Relaxed structures: Ba2Au3Sn4Ge

One point defect at a time was put into Ba2Au3Sn4Ge: Sn vacancy (site 2 of 3); Ba vacancy; Au vacancy (4-fold site). The perfect cell has 30 atoms. Its lattice was held, and the atoms relaxed.

Ba2Au3Sn4Ge (P-4m2), relaxed in r2SCAN:
{"group": "P-4m2", "cell": {"a": 4.873, "c": 11.164}, "sites": [["Au", "1a", 0, 0, 0], ["Au", "2g", 0, 0.5, 0.3713], ["Ba", "2g", 0, 0.5, 0.7562], ["Ge", "1b", 0.5, 0.5, 0], ["Sn", "1c", 0.5, 0.5, 0.5], ["Sn", "1d", 0, 0, 0.5], ["Sn", "2g", 0, 0.5, 0.1261]]}

Ba2Au3Sn4Ge (P-4m2), relaxed in PBEsol:
{"group": "P-4m2", "cell": {"a": 4.818, "c": 11.082}, "sites": [["Au", "1a", 0, 0, 0], ["Au", "2g", 0, 0.5, 0.3708], ["Ba", "2g", 0, 0.5, 0.7562], ["Ge", "1b", 0.5, 0.5, 0], ["Sn", "1c", 0.5, 0.5, 0.5], ["Sn", "1d", 0, 0, 0.5], ["Sn", "2g", 0, 0.5, 0.1271]]}

A neutral Sn vacancy (site 2 of 3) in Ba2Au3Sn4Ge (P-4m2), 30-atom cell, relaxed in r2SCAN:
{"group": "C222", "cell": {"a": 6.892, "b": 20.675, "c": 11.164}, "sites": [["Au", "2a", 0, 0, 0], ["Au", "4g", 0, 0.3344, 0], ["Au", "4k", 0.25, 0.25, 0.3706], ["Au", "8l", 0.2329, 0.4135, 0.6282], ["Ba", "4k", 0.25, 0.25, 0.76], ["Ba", "8l", 0.2468, 0.0823, 0.2511], ["Ge", "2b", 0, 0.5, 0], ["Ge", "4g", 0, 0.165, 0], ["Sn", "2c", 0, 0.5, 0.5], ["Sn", "4h", 0, 0.1622, 0.5], ["Sn", "4h", 0, 0.3272, 0.5], ["Sn", "4k", 0.25, 0.25, 0.1253], ["Sn", "8l", 0.249, 0.4173, 0.8722]]}

A neutral Sn vacancy (site 2 of 3) in Ba2Au3Sn4Ge (P-4m2), 30-atom cell, relaxed in PBEsol:
{"group": "C222", "cell": {"a": 6.814, "b": 20.443, "c": 11.082}, "sites": [["Au", "2a", 0, 0, 0], ["Au", "4g", 0, 0.3345, 0], ["Au", "4k", 0.25, 0.25, 0.3705], ["Au", "8l", 0.2358, 0.4143, 0.6278], ["Ba", "4k", 0.25, 0.25, 0.7596], ["Ba", "8l", 0.2472, 0.0825, 0.2506], ["Ge", "2b", 0, 0.5, 0], ["Ge", "4g", 0, 0.165, 0], ["Sn", "2c", 0, 0.5, 0.5], ["Sn", "4h", 0, 0.1623, 0.5], ["Sn", "4h", 0, 0.3281, 0.5], ["Sn", "4k", 0.25, 0.25, 0.1262], ["Sn", "8l", 0.2493, 0.4173, 0.8708]]}

A neutral Ba vacancy in Ba2Au3Sn4Ge (P-4m2), 30-atom cell, relaxed in r2SCAN:
29
Lattice="4.8731 4.8731 0 -9.7461 4.8731 0 0 0 11.1642" pbc="T T T"
Ge -2.399 2.385 0.031
Ge 2.399 2.488 0.031
Ge -2.437 7.31 0.014
Au -4.873 4.873 0.051
Sn -2.356 4.807 1.421
Sn -7.391 4.939 1.421
Sn 2.437 4.873 1.484
Ba -4.868 2.445 2.718
Ba -4.878 7.301 2.718
Au -7.267 4.824 4.143
Au -2.479 4.922 4.143
Au 2.437 4.873 4.193
Sn 0.018 0.039 5.517
Sn 2.389 2.415 5.509
Sn -2.389 2.458 5.509
Sn -0.018 4.835 5.517
Sn -4.873 4.873 5.613
Sn -2.437 7.31 5.618
Au 0 2.437 7.036
Au -4.913 7.341 7.012
Au 0.04 7.278 7.012
Ba 2.437 4.873 8.393
Ba -7.323 4.873 8.454
Ba -2.423 4.873 8.454
Sn 0 2.437 9.76
Sn -4.847 2.451 9.764
Sn -4.899 7.295 9.764
Au 0.038 4.882 11.133
Au 4.835 4.864 11.133

A neutral Ba vacancy in Ba2Au3Sn4Ge (P-4m2), 30-atom cell, relaxed in PBEsol:
29
Lattice="4.8184 4.8184 0 -9.6368 4.8184 0 0 0 11.0822" pbc="T T T"
Ge -2.386 2.346 0.021
Ge 2.386 2.472 0.021
Ge -2.409 7.228 0.022
Au -4.818 4.818 0.057
Sn -2.324 4.748 1.411
Sn -7.313 4.888 1.411
Sn 2.409 4.818 1.491
Ba -4.815 2.42 2.698
Ba -4.822 7.217 2.698
Au -7.182 4.769 4.101
Au -2.455 4.867 4.101
Au 2.409 4.818 4.164
Sn 0.023 0.029 5.481
Sn -2.374 2.433 5.477
Sn 2.374 2.385 5.477
Sn -0.023 4.79 5.481
Sn -4.818 4.818 5.577
Sn -2.409 7.228 5.579
Au 0 2.409 6.983
Au 0.035 7.198 6.969
Au -4.853 7.257 6.969
Ba 2.409 4.818 8.329
Ba -7.243 4.821 8.396
Ba -2.394 4.816 8.396
Sn -4.802 2.431 9.678
Sn 0 2.409 9.675
Sn -4.835 7.206 9.678
Au 0.047 4.831 11.047
Au 4.771 4.806 11.047

A neutral Au vacancy (4-fold site) in Ba2Au3Sn4Ge (P-4m2), 30-atom cell, relaxed in r2SCAN:
{"group": "C222", "cell": {"a": 6.892, "b": 20.675, "c": 11.164}, "sites": [["Au", "4g", 0, 0.3332, 0], ["Au", "4k", 0.25, 0.25, 0.3688], ["Au", "8l", 0.2499, 0.4168, 0.6284], ["Ba", "4k", 0.25, 0.25, 0.7576], ["Ba", "8l", 0.2468, 0.0839, 0.2448], ["Ge", "2b", 0, 0.5, 0], ["Ge", "4g", 0, 0.1589, 0], ["Sn", "2c", 0, 0.5, 0.5], ["Sn", "2d", 0, 0, 0.5], ["Sn", "4h", 0, 0.1671, 0.5], ["Sn", "4h", 0, 0.3331, 0.5], ["Sn", "4k", 0.25, 0.25, 0.1225], ["Sn", "8l", 0.24, 0.416, 0.873]]}

A neutral Au vacancy (4-fold site) in Ba2Au3Sn4Ge (P-4m2), 30-atom cell, relaxed in PBEsol:
{"group": "C222", "cell": {"a": 6.814, "b": 20.443, "c": 11.082}, "sites": [["Au", "4g", 0, 0.3346, 0], ["Au", "4k", 0.25, 0.25, 0.3683], ["Au", "8l", 0.2498, 0.4167, 0.6294], ["Ba", "4k", 0.25, 0.25, 0.7579], ["Ba", "8l", 0.2487, 0.0842, 0.245], ["Ge", "2b", 0, 0.5, 0], ["Ge", "4g", 0, 0.1606, 0], ["Sn", "2c", 0, 0.5, 0.5], ["Sn", "2d", 0, 0, 0.5], ["Sn", "4h", 0, 0.167, 0.5], ["Sn", "4h", 0, 0.333, 0.5], ["Sn", "4k", 0.25, 0.25, 0.1231], ["Sn", "8l", 0.2457, 0.4174, 0.8732]]}
